Relaxed structures: Cr2N

The amount of Fe in Cr2N was varied, by putting it in place of one Cr atom in cells of 27 and 9 atoms. In each cell the atoms and the lattice relaxed.

Cr2N (P-31m), relaxed in PBEsol:
{"group": "P-31m", "cell": {"a": 4.72, "c": 4.356}, "sites": [["Cr", "6k", 0, 0.3262, 0.2534], ["N", "1a", 0, 0, 0], ["N", "2d", "1/3", "2/3", 0.5]]}

Fe substituting for Cr in Cr2N (P-31m), 5.56% Fe, spin-polarized, relaxed in PBEsol:
27
Lattice="4.7137 0 4.373 -2.3498 4.0751 4.3653 -2.3498 -4.0751 4.3653" pbc="T T T"
N 0.002 0 0.011
Cr -1.588 -2.749 3.268
Cr 0.793 -1.356 3.283
Cr -1.54 0 3.273
Cr 3.168 0 3.253
Cr 0.793 1.356 3.283
Cr -1.588 2.749 3.268
N 0.016 0 4.347
Cr -0.754 -1.317 5.483
Cr 1.539 0 5.483
Cr -0.754 1.317 5.483
N -0.005 -2.723 6.538
N -2.351 -1.363 6.546
N -2.351 1.363 6.546
N -0.005 2.723 6.538
N 2.366 -1.359 6.565
N 2.366 1.359 6.565
Cr 0.78 -1.341 7.641
Cr -1.51 0 7.599
Cr 0.78 1.341 7.641
N 0.002 0 8.74
Cr 1.585 -2.74 9.83
Cr -0.762 -1.349 9.838
Fe -3.158 0 9.811
Cr 1.535 0 9.846
Cr -0.762 1.349 9.838
Cr 1.585 2.74 9.83

Fe substituting for Cr in Cr2N (P-31m), 16.7% Fe, spin-polarized, relaxed in PBEsol:
9
Lattice="-0.0219 0 -4.3746 2.3544 -4.0534 0.0119 -2.3544 -4.0534 -0.0119" pbc="T T T"
Cr -0.796 -6.764 -3.281
Fe -0.828 -4.053 -3.301
Cr -0.796 -1.343 -3.281
N -0.023 -5.407 -2.188
N -0.023 -2.7 -2.188
Cr 0.78 -6.746 -1.062
Cr 0.817 -4.053 -1.128
Cr 0.78 -1.361 -1.062
N -2.353 -4.053 -0.017
